Relaxed structures: Ti8Sn

In Ti8Sn, every Sn atom was replaced by Ge, Cd or Pb. Each began in the structure of Ti8Sn, and the atoms and the lattice relaxed within its symmetry.

Ti8Sn (I4/mmm), relaxed in PBEsol (GPAW):
{"group": "I4/mmm", "cell": {"a": 8.863, "c": 3.904}, "sites": [["Sn", "2a", 0, 0, 0], ["Ti", "8h", 0.1709, 0.1709, 0.5], ["Ti", "8i", 0, 0.3371, 0]]}

Ti8Ge (I4/mmm), relaxed in PBEsol (GPAW):
{"group": "I4/mmm", "cell": {"a": 8.648, "c": 3.885}, "sites": [["Ge", "2a", 0, 0, 0], ["Ti", "8h", 0.1634, 0.1634, 0.5], ["Ti", "8i", 0, 0.331, 0]]}

Ti8Cd (I4/mmm), relaxed in r2SCAN (VASP):
{"group": "I4/mmm", "cell": {"a": 8.873, "c": 4.042}, "sites": [["Cd", "2a", 0, 0, 0], ["Ti", "8h", 0.1725, 0.1725, 0.5], ["Ti", "8i", 0, 0.3397, 0]]}

Ti8Cd (I4/mmm), relaxed in PBEsol (GPAW):
{"group": "I4/mmm", "cell": {"a": 8.804, "c": 3.935}, "sites": [["Cd", "2a", 0, 0, 0], ["Ti", "8h", 0.1722, 0.1722, 0.5], ["Ti", "8i", 0, 0.3387, 0]]}

Ti8Pb (I4/mmm), relaxed in PBEsol (GPAW):
{"group": "I4/mmm", "cell": {"a": 8.986, "c": 3.857}, "sites": [["Pb", "2a", 0, 0, 0], ["Ti", "8h", 0.1734, 0.1734, 0.5], ["Ti", "8i", 0, 0.3398, 0]]}

Ti8Ge (I4/mmm), held on the lattice of Ti8Sn, relaxed in r2SCAN (VASP):
{"group": "I4/mmm", "cell": {"a": 8.953, "c": 3.975}, "sites": [["Ge", "2a", 0, 0, 0], ["Ti", "8h", 0.1646, 0.1646, 0.5], ["Ti", "8i", 0, 0.3329, 0]]}

Ti8Ge (I4/mmm), held on the lattice of Ti8Sn, relaxed in PBEsol (GPAW):
{"group": "I4/mmm", "cell": {"a": 8.864, "c": 3.903}, "sites": [["Ge", "2a", 0, 0, 0], ["Ti", "8h", 0.1639, 0.1639, 0.5], ["Ti", "8i", 0, 0.3318, 0]]}
